Relaxed structures: Ti4Pt5Zn

Films of Ti4Pt5Zn were cut with (110) or (101) faces. Each has the bulk's composition, and bare surfaces. Indices refer to the conventional cell of the ordered crystal (P4/mmm). On the tetragonal axes of the simpler crystal in which Ti and Zn aren't told apart, (110) is of the type {110} and (101) is of the type {501}. The in-plane lattice was held at the bulk's, and all atoms relaxed.

Ti4Pt5Zn (P4/mmm), relaxed in PBEsol:
{"group": "P4/mmm", "cell": {"a": 2.793, "c": 18.926}, "sites": [["Pt", "1c", 0.5, 0.5, 0], ["Pt", "2h", 0.5, 0.5, 0.2033], ["Pt", "2h", 0.5, 0.5, 0.4039], ["Ti", "2g", 0, 0, 0.102], ["Ti", "2g", 0, 0, 0.305], ["Zn", "1b", 0, 0, 0.5]]}

The (110) surface of Ti4Pt5Zn (P4/mmm), 7.9 Å film, relaxed in r2SCAN:
40
Lattice="18.9699 0 0 0 3.9817 0 0 0 18.9243" pbc="T T F"
Ti 5.422 1.991 6.14
Ti 13.548 1.991 6.14
Ti 1.831 1.991 6.25
Ti 17.139 1.991 6.25
Pt 7.08 0 6.374
Pt 11.889 0 6.374
Pt 3.588 0 6.528
Pt 15.382 0 6.528
Pt 0 0 6.556
Zn 9.485 1.991 6.63
Ti 5.737 0 8.372
Ti 13.233 0 8.372
Ti 1.91 0 8.469
Zn 9.485 0 8.493
Ti 17.06 0 8.469
Pt 0 1.991 8.458
Pt 3.954 1.991 8.456
Pt 7.586 1.991 8.45
Pt 11.384 1.991 8.45
Pt 15.016 1.991 8.456
Zn 9.485 1.991 10.431
Pt 0 0 10.466
Pt 3.954 0 10.468
Pt 7.586 0 10.474
Pt 11.384 0 10.474
Pt 15.016 0 10.468
Ti 1.91 1.991 10.455
Ti 17.06 1.991 10.455
Ti 5.737 1.991 10.552
Ti 13.233 1.991 10.552
Zn 9.485 0 12.294
Pt 0 1.991 12.369
Pt 3.588 1.991 12.396
Pt 15.382 1.991 12.396
Pt 7.08 1.991 12.551
Pt 11.889 1.991 12.551
Ti 1.831 0 12.675
Ti 17.139 0 12.675
Ti 5.422 0 12.785
Ti 13.548 0 12.785

The (110) surface of Ti4Pt5Zn (P4/mmm), 7.9 Å film, relaxed in PBEsol:
40
Lattice="18.9258 0 0 0 3.9496 0 0 0 18.9243" pbc="T T F"
Ti 1.856 1.975 6.332
Ti 17.07 1.975 6.332
Ti 5.809 1.975 6.385
Zn 9.463 1.975 6.426
Ti 13.117 1.975 6.385
Pt 0 0 6.577
Pt 3.692 0 6.583
Pt 7.514 0 6.553
Pt 11.412 0 6.553
Pt 15.234 0 6.583
Ti 5.689 0 8.431
Zn 9.463 0 8.445
Ti 13.236 0 8.431
Ti 1.914 0 8.463
Ti 17.011 0 8.463
Pt 0 1.975 8.473
Pt 3.84 1.975 8.476
Pt 7.567 1.975 8.482
Pt 11.359 1.975 8.482
Pt 15.085 1.975 8.476
Pt 3.84 0 10.449
Pt 7.567 0 10.443
Pt 11.359 0 10.443
Pt 15.085 0 10.449
Pt 0 0 10.452
Ti 1.914 1.975 10.461
Ti 5.689 1.975 10.494
Zn 9.463 1.975 10.48
Ti 13.236 1.975 10.494
Ti 17.011 1.975 10.461
Pt 0 1.975 12.348
Pt 3.692 1.975 12.342
Pt 15.234 1.975 12.342
Pt 7.514 1.975 12.371
Pt 11.412 1.975 12.371
Ti 5.809 0 12.539
Zn 9.463 0 12.498
Ti 13.117 0 12.539
Ti 1.856 0 12.592
Ti 17.07 0 12.592

The (101) surface of Ti4Pt5Zn (P4/mmm), 11.1 Å film, relaxed in r2SCAN:
40
Lattice="19.1777 0 0 0 2.8155 0 0 0 23.5211" pbc="T T F"
Ti 1.733 0 6.553
Pt 11.77 1.408 6.797
Pt 14.977 1.408 6.785
Ti 5.782 0 7.199
Pt 18.806 1.408 7.425
Zn 9.661 0 7.645
Pt 3.604 1.408 7.81
Ti 13.385 0 8.33
Ti 16.584 0 8.342
Pt 7.565 1.408 8.512
Ti 1.267 0 8.991
Pt 11.284 1.408 9.497
Ti 5.332 0 9.651
Pt 15.046 1.408 10.153
Pt 18.105 1.408 10.231
Zn 9.055 0 10.37
Pt 3.08 1.408 10.566
Ti 12.825 0 11.253
Pt 6.971 1.408 11.364
Ti 0.947 0 11.589
Ti 16.596 0 11.932
Pt 10.573 1.408 12.157
Ti 4.718 0 12.268
Pt 14.463 1.408 12.955
Zn 8.488 0 13.151
Pt 18.616 1.408 13.291
Pt 2.497 1.408 13.368
Ti 12.211 0 13.87
Pt 6.259 1.408 14.024
Ti 16.276 0 14.53
Pt 9.978 1.408 15.009
Ti 0.959 0 15.179
Ti 4.158 0 15.191
Pt 13.939 1.408 15.712
Zn 7.882 0 15.876
Pt 17.914 1.408 16.096
Ti 11.761 0 16.322
Pt 2.566 1.408 16.737
Pt 5.773 1.408 16.724
Ti 15.81 0 16.968

The (101) surface of Ti4Pt5Zn (P4/mmm), 11.1 Å film, relaxed in PBEsol:
40
Lattice="19.1307 0 0 0 2.7928 0 0 0 23.5211" pbc="T T F"
Ti 1.709 0 6.566
Pt 14.869 1.396 6.821
Pt 11.759 1.396 6.853
Ti 5.745 0 7.207
Pt 18.746 1.396 7.446
Zn 9.627 0 7.678
Pt 3.57 1.396 7.846
Ti 16.523 0 8.33
Ti 13.346 0 8.407
Pt 7.515 1.396 8.545
Ti 1.241 0 9.017
Pt 11.233 1.396 9.515
Ti 5.296 0 9.676
Pt 15.03 1.396 10.165
Pt 18.057 1.396 10.22
Zn 9.022 0 10.386
Pt 3.056 1.396 10.575
Ti 12.808 0 11.253
Pt 6.932 1.396 11.365
Ti 0.924 0 11.588
Ti 16.576 0 11.934
Pt 10.569 1.396 12.156
Ti 4.692 0 12.268
Pt 14.444 1.396 12.946
Zn 8.478 0 13.135
Pt 18.574 1.396 13.301
Pt 2.471 1.396 13.356
Ti 12.204 0 13.845
Pt 6.267 1.396 14.006
Ti 16.259 0 14.504
Pt 9.985 1.396 14.976
Ti 4.154 0 15.114
Ti 0.977 0 15.191
Pt 13.931 1.396 15.676
Zn 7.873 0 15.843
Pt 17.885 1.396 16.075
Ti 11.755 0 16.314
Pt 2.631 1.396 16.7
Pt 5.741 1.396 16.668
Ti 15.791 0 16.955
